Relaxed structures: GaBO2S

Films of GaBO2S with (010) faces were cut to different thicknesses. Each has the bulk's composition, and bare surfaces. Indices refer to the conventional cell of the ordered crystal (Ima2). The in-plane lattice was held at the bulk's, and all atoms relaxed.

The (010) surface of GaBO2S (Ima2), 9.0 Å film, relaxed in PBEsol (Quantum ESPRESSO):
20
Lattice="4.7783 0 0 0 6.1972 0 0 0 20.9111" pbc="T T F"
O 0.446 2.076 6.603
Ga 0.446 3.783 7.195
S 2.835 4.395 7.156
B 0.446 1.3 7.72
O 1.64 0.876 8.272
O 4.03 0.876 8.272
B 2.835 1.351 8.715
Ga 2.835 4.136 9.439
S 0.446 4.231 9.36
O 2.835 2.18 9.869
O 2.835 5.279 11.042
Ga 2.835 1.037 11.472
S 0.446 1.133 11.551
B 2.835 4.449 12.196
O 1.64 3.974 12.639
O 4.03 3.974 12.639
B 0.446 4.398 13.191
Ga 0.446 0.684 13.716
S 2.835 1.297 13.755
O 0.446 5.175 14.308

The (010) surface of GaBO2S (Ima2), 13.5 Å film, relaxed in PBEsol (Quantum ESPRESSO):
30
Lattice="4.7783 0 0 0 6.1972 0 0 0 25.4185" pbc="T T F"
O 0.446 2.036 6.609
Ga 0.446 3.743 7.197
S 2.835 4.362 7.151
B 0.446 1.26 7.727
O 1.64 0.835 8.279
O 4.03 0.835 8.279
B 2.835 1.313 8.717
Ga 2.835 4.104 9.431
S 0.446 4.184 9.364
O 2.835 2.154 9.863
O 2.835 5.276 11.004
Ga 2.835 1.036 11.468
S 0.446 1.082 11.694
B 2.835 4.567 12.219
O 1.64 4.116 12.709
O 4.03 4.116 12.709
B 0.446 4.567 13.199
S 2.835 1.082 13.724
Ga 0.446 1.036 13.95
O 0.446 5.276 14.415
O 0.446 2.154 15.556
Ga 0.446 4.104 15.988
S 2.835 4.184 16.054
B 0.446 1.313 16.701
O 1.641 0.835 17.14
O 4.029 0.835 17.14
B 2.835 1.26 17.692
Ga 2.835 3.743 18.221
S 0.446 4.362 18.268
O 2.835 2.036 18.809

The (010) surface of GaBO2S (Ima2), 18.0 Å film, relaxed in PBEsol (Quantum ESPRESSO):
40
Lattice="4.7783 0 0 0 6.1972 0 0 0 29.9259" pbc="T T F"
O 0.446 2.013 6.606
S 2.835 4.339 7.147
Ga 0.446 3.722 7.191
B 0.446 1.237 7.724
O 1.64 0.811 8.276
O 4.03 0.811 8.276
B 2.835 1.291 8.713
Ga 2.835 4.081 9.428
S 0.446 4.168 9.357
O 2.835 2.133 9.858
O 2.835 5.253 11.001
Ga 2.835 1.014 11.462
S 0.446 1.06 11.685
B 2.835 4.548 12.219
O 1.641 4.1 12.713
O 4.029 4.1 12.713
B 0.446 4.555 13.198
S 2.835 1.073 13.719
Ga 0.446 1.023 13.941
O 0.446 5.272 14.409
O 0.446 2.173 15.516
Ga 0.446 4.121 15.985
S 2.835 4.172 16.207
B 0.446 1.456 16.728
O 1.641 1.001 17.213
O 4.029 1.001 17.213
B 2.835 1.449 17.707
S 0.446 4.158 18.24
Ga 2.835 4.113 18.464
O 2.835 2.154 18.924
O 2.835 5.232 20.068
Ga 2.835 0.982 20.498
S 0.446 1.069 20.569
B 2.835 4.389 21.213
O 1.64 3.91 21.65
O 4.03 3.91 21.65
B 0.446 4.335 22.202
Ga 0.446 0.624 22.735
S 2.835 1.24 22.779
O 0.446 5.111 23.32
